Relaxed structures: Nb4AsP3

In Nb4AsP3, a fraction x of the Nb atoms was replaced by Ta. Every composition used one cell of 8 atoms with 4 of these sites, and the atoms and the lattice relaxed.

Nb4AsP3 (Cm), relaxed in SOGGA (VASP):
{"group": "Cm", "cell": {"a": 11.77, "b": 3.326, "c": 6.719, "beta": 106.57}, "sites": [["As", "2a", 0.0805, 0, 0.5402], ["Nb", "2a", 0.2518, 0, 0.8792], ["Nb", "2a", 0.253, 0, 0.3732], ["Nb", "2a", 0.4979, 0, 0.7582], ["Nb", "2a", 0.499, 0, 0.2404], ["P", "2a", 0.0842, 0, 0.0421], ["P", "2a", 0.3312, 0.5, 0.6666], ["P", "2a", 0.3328, 0.5, 0.1653]]}

Nb4AsP3 (Cm), relaxed in r2SCAN+SOC (our DFT code):
{"group": "Cm", "cell": {"a": 12.012, "b": 3.357, "c": 6.766, "beta": 106.34}, "sites": [["As", "2a", 0.0811, 0, 0.5406], ["Nb", "2a", 0.2514, 0, 0.879], ["Nb", "2a", 0.2524, 0, 0.3728], ["Nb", "2a", 0.4975, 0, 0.7575], ["Nb", "2a", 0.4984, 0, 0.2406], ["P", "2a", 0.0844, 0, 0.0422], ["P", "2a", 0.3319, 0.5, 0.6669], ["P", "2a", 0.3333, 0.5, 0.1657]]}

Nb4AsP3 (Cm), relaxed in HSE06 (our DFT code):
{"group": "Cm", "cell": {"a": 11.908, "b": 3.336, "c": 6.734, "beta": 106.4}, "sites": [["As", "2a", 0.081, 0, 0.5405], ["Nb", "2a", 0.2514, 0, 0.8789], ["Nb", "2a", 0.2525, 0, 0.3729], ["Nb", "2a", 0.4977, 0, 0.7576], ["Nb", "2a", 0.4986, 0, 0.2407], ["P", "2a", 0.0843, 0, 0.0422], ["P", "2a", 0.3318, 0.5, 0.6668], ["P", "2a", 0.3331, 0.5, 0.1656]]}

Nb4AsP3 (Cm), relaxed in HSE03 (our DFT code):
{"group": "Cm", "cell": {"a": 11.914, "b": 3.339, "c": 6.74, "beta": 106.41}, "sites": [["As", "2a", 0.081, 0, 0.5405], ["Nb", "2a", 0.2514, 0, 0.8789], ["Nb", "2a", 0.2525, 0, 0.3729], ["Nb", "2a", 0.4977, 0, 0.7577], ["Nb", "2a", 0.4986, 0, 0.2406], ["P", "2a", 0.0844, 0, 0.0422], ["P", "2a", 0.3318, 0.5, 0.6668], ["P", "2a", 0.3331, 0.5, 0.1656]]}

TaNb3AsP3 (Cm), relaxed in PBEsol (our DFT code):
{"group": "Cm", "cell": {"a": 11.845, "b": 3.337, "c": 6.72, "beta": 106.49}, "sites": [["As", "2a", 0.4194, 0.5, 0.4595], ["Nb", "2a", 0.0025, 0.5, 0.2423], ["Nb", "2a", 0.2471, 0.5, 0.6265], ["Nb", "2a", 0.2483, 0.5, 0.1211], ["P", "2a", 0.1666, 0, 0.8341], ["P", "2a", 0.1687, 0, 0.3332], ["P", "2a", 0.4157, 0.5, 0.9577], ["Ta", "2a", 0.0013, 0.5, 0.7603]]}

TaNb3AsP3 (Cm), relaxed in SOGGA (VASP):
{"group": "Cm", "cell": {"a": 11.777, "b": 3.328, "c": 6.707, "beta": 106.56}, "sites": [["As", "2a", 0.4194, 0.5, 0.4593], ["Nb", "2a", 0.0023, 0.5, 0.242], ["Nb", "2a", 0.247, 0.5, 0.6265], ["Nb", "2a", 0.2482, 0.5, 0.121], ["P", "2a", 0.1669, 0, 0.8343], ["P", "2a", 0.1689, 0, 0.3333], ["P", "2a", 0.4156, 0.5, 0.958], ["Ta", "2a", 0.0011, 0.5, 0.7604]]}

TaNb3AsP3 (Cm), relaxed in HSE06 (our DFT code):
{"group": "Cm", "cell": {"a": 11.913, "b": 3.338, "c": 6.722, "beta": 106.4}, "sites": [["As", "2a", 0.4189, 0.5, 0.4591], ["Nb", "2a", 0.0025, 0.5, 0.2426], ["Nb", "2a", 0.2475, 0.5, 0.6266], ["Nb", "2a", 0.2486, 0.5, 0.1214], ["P", "2a", 0.1666, 0, 0.834], ["P", "2a", 0.1683, 0, 0.333], ["P", "2a", 0.4155, 0.5, 0.9578], ["Ta", "2a", 0.0014, 0.5, 0.7601]]}

TaNb3AsP3 (Cm), relaxed in HSE03 (our DFT code):
{"group": "Cm", "cell": {"a": 11.918, "b": 3.341, "c": 6.728, "beta": 106.41}, "sites": [["As", "2a", 0.419, 0.5, 0.4591], ["Nb", "2a", 0.0026, 0.5, 0.2425], ["Nb", "2a", 0.2475, 0.5, 0.6266], ["Nb", "2a", 0.2486, 0.5, 0.1214], ["P", "2a", 0.1665, 0, 0.8341], ["P", "2a", 0.1684, 0, 0.3331], ["P", "2a", 0.4155, 0.5, 0.9578], ["Ta", "2a", 0.0015, 0.5, 0.7602]]}

Ta2Nb2AsP3 (Cm), relaxed in PBEsol (our DFT code):
{"group": "Cm", "cell": {"a": 11.84, "b": 3.331, "c": 6.719, "beta": 106.49}, "sites": [["As", "2a", 0.419, 0.5, 0.4594], ["Nb", "2a", 0.0014, 0.5, 0.7591], ["Nb", "2a", 0.2482, 0.5, 0.1206], ["P", "2a", 0.1671, 0, 0.8344], ["P", "2a", 0.1682, 0, 0.3335], ["P", "2a", 0.4158, 0.5, 0.958], ["Ta", "2a", 0.0024, 0.5, 0.2421], ["Ta", "2a", 0.2474, 0.5, 0.6275]]}

Ta2Nb2AsP3 (Cm), relaxed in SOGGA (VASP):
{"group": "Cm", "cell": {"a": 11.777, "b": 3.323, "c": 6.709, "beta": 106.55}, "sites": [["As", "2a", 0.0808, 0, 0.5402], ["Nb", "2a", 0.2518, 0, 0.8794], ["Nb", "2a", 0.4987, 0, 0.2407], ["P", "2a", 0.0843, 0, 0.0423], ["P", "2a", 0.3315, 0.5, 0.6668], ["P", "2a", 0.3329, 0.5, 0.1651], ["Ta", "2a", 0.2529, 0, 0.3727], ["Ta", "2a", 0.4977, 0, 0.7582]]}

Ta2Nb2AsP3 (Cm), relaxed in r2SCAN+SOC (our DFT code):
{"group": "Cm", "cell": {"a": 11.983, "b": 3.349, "c": 6.747, "beta": 106.36}, "sites": [["As", "2a", 0.4185, 0.5, 0.459], ["Nb", "2a", 0.0018, 0.5, 0.759], ["Nb", "2a", 0.2483, 0.5, 0.1206], ["P", "2a", 0.1671, 0, 0.8337], ["P", "2a", 0.1675, 0, 0.3338], ["P", "2a", 0.4158, 0.5, 0.9582], ["Ta", "2a", 0.0026, 0.5, 0.2426], ["Ta", "2a", 0.248, 0.5, 0.6278]]}

Ta2Nb2AsP3 (Cm), relaxed in HSE06 (our DFT code):
{"group": "Cm", "cell": {"a": 11.909, "b": 3.333, "c": 6.725, "beta": 106.39}, "sites": [["As", "2a", 0.0814, 0, 0.5406], ["Nb", "2a", 0.2515, 0, 0.8793], ["Nb", "2a", 0.4984, 0, 0.2412], ["P", "2a", 0.0843, 0, 0.0422], ["P", "2a", 0.3321, 0.5, 0.6669], ["P", "2a", 0.3331, 0.5, 0.1653], ["Ta", "2a", 0.2522, 0, 0.3722], ["Ta", "2a", 0.4976, 0, 0.7576]]}

Ta2Nb2AsP3 (Cm), relaxed in HSE03 (our DFT code):
{"group": "Cm", "cell": {"a": 11.914, "b": 3.336, "c": 6.731, "beta": 106.4}, "sites": [["As", "2a", 0.0814, 0, 0.5406], ["Nb", "2a", 0.2515, 0, 0.8793], ["Nb", "2a", 0.4984, 0, 0.241], ["P", "2a", 0.0843, 0, 0.0422], ["P", "2a", 0.3321, 0.5, 0.6669], ["P", "2a", 0.3331, 0.5, 0.1654], ["Ta", "2a", 0.2522, 0, 0.3722], ["Ta", "2a", 0.4976, 0, 0.7576]]}

Ta3NbAsP3 (Cm), relaxed in PBEsol (our DFT code):
{"group": "Cm", "cell": {"a": 11.84, "b": 3.331, "c": 6.707, "beta": 106.47}, "sites": [["As", "2a", 0.419, 0.5, 0.4593], ["Nb", "2a", 0.2483, 0.5, 0.1209], ["P", "2a", 0.1667, 0, 0.8342], ["P", "2a", 0.1683, 0, 0.3334], ["P", "2a", 0.4157, 0.5, 0.9578], ["Ta", "2a", 0.0015, 0.5, 0.7599], ["Ta", "2a", 0.0026, 0.5, 0.2422], ["Ta", "2a", 0.2474, 0.5, 0.6271]]}

Ta3NbAsP3 (Cm), relaxed in SOGGA (VASP):
{"group": "Cm", "cell": {"a": 11.783, "b": 3.325, "c": 6.698, "beta": 106.53}, "sites": [["As", "2a", 0.4191, 0.5, 0.4593], ["Nb", "2a", 0.2482, 0.5, 0.1208], ["P", "2a", 0.1669, 0, 0.8347], ["P", "2a", 0.1686, 0, 0.3332], ["P", "2a", 0.4156, 0.5, 0.9578], ["Ta", "2a", 0.0014, 0.5, 0.76], ["Ta", "2a", 0.0025, 0.5, 0.2419], ["Ta", "2a", 0.2472, 0.5, 0.627]]}

Ta3NbAsP3 (Cm), relaxed in HSE06 (our DFT code):
{"group": "Cm", "cell": {"a": 11.913, "b": 3.335, "c": 6.714, "beta": 106.38}, "sites": [["As", "2a", 0.4186, 0.5, 0.459], ["Nb", "2a", 0.2486, 0.5, 0.121], ["P", "2a", 0.1666, 0, 0.8344], ["P", "2a", 0.1681, 0, 0.333], ["P", "2a", 0.4156, 0.5, 0.9578], ["Ta", "2a", 0.0016, 0.5, 0.7596], ["Ta", "2a", 0.0027, 0.5, 0.2426], ["Ta", "2a", 0.2478, 0.5, 0.6273]]}

Ta3NbAsP3 (Cm), relaxed in HSE03 (our DFT code):
{"group": "Cm", "cell": {"a": 11.918, "b": 3.338, "c": 6.719, "beta": 106.39}, "sites": [["As", "2a", 0.4186, 0.5, 0.459], ["Nb", "2a", 0.2485, 0.5, 0.121], ["P", "2a", 0.1666, 0, 0.8344], ["P", "2a", 0.1681, 0, 0.3331], ["P", "2a", 0.4156, 0.5, 0.9578], ["Ta", "2a", 0.0017, 0.5, 0.7597], ["Ta", "2a", 0.0027, 0.5, 0.2425], ["Ta", "2a", 0.2477, 0.5, 0.6273]]}

Ta4AsP3 (Cm), relaxed in PBEsol (our DFT code):
{"group": "Cm", "cell": {"a": 11.834, "b": 3.326, "c": 6.708, "beta": 106.45}, "sites": [["As", "2a", 0.0809, 0, 0.5405], ["P", "2a", 0.0846, 0, 0.0423], ["P", "2a", 0.3317, 0.5, 0.6668], ["P", "2a", 0.3332, 0.5, 0.1657], ["Ta", "2a", 0.2516, 0, 0.8791], ["Ta", "2a", 0.2526, 0, 0.3729], ["Ta", "2a", 0.4975, 0, 0.7583], ["Ta", "2a", 0.4985, 0, 0.2398]]}

Ta4AsP3 (Cm), relaxed in SOGGA (VASP):
{"group": "Cm", "cell": {"a": 11.784, "b": 3.32, "c": 6.701, "beta": 106.5}, "sites": [["As", "2a", 0.0807, 0, 0.5404], ["P", "2a", 0.0846, 0, 0.0423], ["P", "2a", 0.3315, 0.5, 0.6667], ["P", "2a", 0.3331, 0.5, 0.1655], ["Ta", "2a", 0.2517, 0, 0.8791], ["Ta", "2a", 0.2528, 0, 0.373], ["Ta", "2a", 0.4976, 0, 0.7585], ["Ta", "2a", 0.4986, 0, 0.2396]]}

Ta4AsP3 (Cm), relaxed in r2SCAN+SOC (our DFT code):
{"group": "Cm", "cell": {"a": 11.953, "b": 3.341, "c": 6.728, "beta": 106.33}, "sites": [["As", "2a", 0.0813, 0, 0.5407], ["P", "2a", 0.0846, 0, 0.0423], ["P", "2a", 0.3321, 0.5, 0.6669], ["P", "2a", 0.3334, 0.5, 0.1658], ["Ta", "2a", 0.2514, 0, 0.8791], ["Ta", "2a", 0.2523, 0, 0.3726], ["Ta", "2a", 0.4972, 0, 0.758], ["Ta", "2a", 0.4982, 0, 0.2398]]}

Ta4AsP3 (Cm), relaxed in HSE06 (our DFT code):
{"group": "Cm", "cell": {"a": 11.909, "b": 3.331, "c": 6.717, "beta": 106.36}, "sites": [["As", "2a", 0.0812, 0, 0.5406], ["P", "2a", 0.0846, 0, 0.0424], ["P", "2a", 0.332, 0.5, 0.6669], ["P", "2a", 0.3334, 0.5, 0.1657], ["Ta", "2a", 0.2513, 0, 0.8789], ["Ta", "2a", 0.2523, 0, 0.3728], ["Ta", "2a", 0.4974, 0, 0.7579], ["Ta", "2a", 0.4983, 0, 0.2401]]}

Ta4AsP3 (Cm), relaxed in HSE03 (our DFT code):
{"group": "Cm", "cell": {"a": 11.914, "b": 3.333, "c": 6.722, "beta": 106.37}, "sites": [["As", "2a", 0.0812, 0, 0.5406], ["P", "2a", 0.0846, 0, 0.0424], ["P", "2a", 0.332, 0.5, 0.6669], ["P", "2a", 0.3334, 0.5, 0.1658], ["Ta", "2a", 0.2513, 0, 0.879], ["Ta", "2a", 0.2523, 0, 0.3728], ["Ta", "2a", 0.4974, 0, 0.7579], ["Ta", "2a", 0.4983, 0, 0.24]]}
